Relaxed structures: CuInPI

Shear strain was applied to CuInPI between [010] and [001]. The strain is the decrease of the right angle between them, in hundredths of a radian. Indices refer to the conventional cell of the ordered crystal (I212121). Only the atoms relaxed in the strained cells.

CuInPI (I212121), +1.5% shear strain between [010] and [001], relaxed in PBE:
{"group": "C2", "cell": {"a": 13.863, "b": 5.869, "c": 6.113, "beta": 115.3}, "sites": [["Cu", "4c", 0.0897, 0.7496, 0.3357], ["I", "4c", 0.2495, 0.4978, 0.2709], ["In", "4c", 0.0829, 0.2512, 0.8306], ["P", "2a", 0, 0.9564, 0], ["P", "2b", 0, 0.5463, 0.5]]}

CuInPI (I212121), +3% shear strain between [010] and [001], relaxed in PBE:
{"group": "C2", "cell": {"a": 13.781, "b": 5.869, "c": 6.114, "beta": 114.6}, "sites": [["Cu", "4c", 0.0896, 0.7492, 0.3314], ["I", "4c", 0.2491, 0.4956, 0.2702], ["In", "4c", 0.083, 0.2524, 0.8283], ["P", "2a", 0, 0.9579, 0], ["P", "2b", 0, 0.5476, 0.5]]}

CuInPI (I212121), +4.5% shear strain between [010] and [001], relaxed in PBE:
{"group": "C2", "cell": {"a": 13.699, "b": 5.869, "c": 6.115, "beta": 113.9}, "sites": [["Cu", "4c", 0.0892, 0.7488, 0.3269], ["I", "4c", 0.2486, 0.4933, 0.2693], ["In", "4c", 0.0831, 0.2537, 0.826], ["P", "2a", 0, 0.9595, 0], ["P", "2b", 0, 0.5488, 0.5]]}
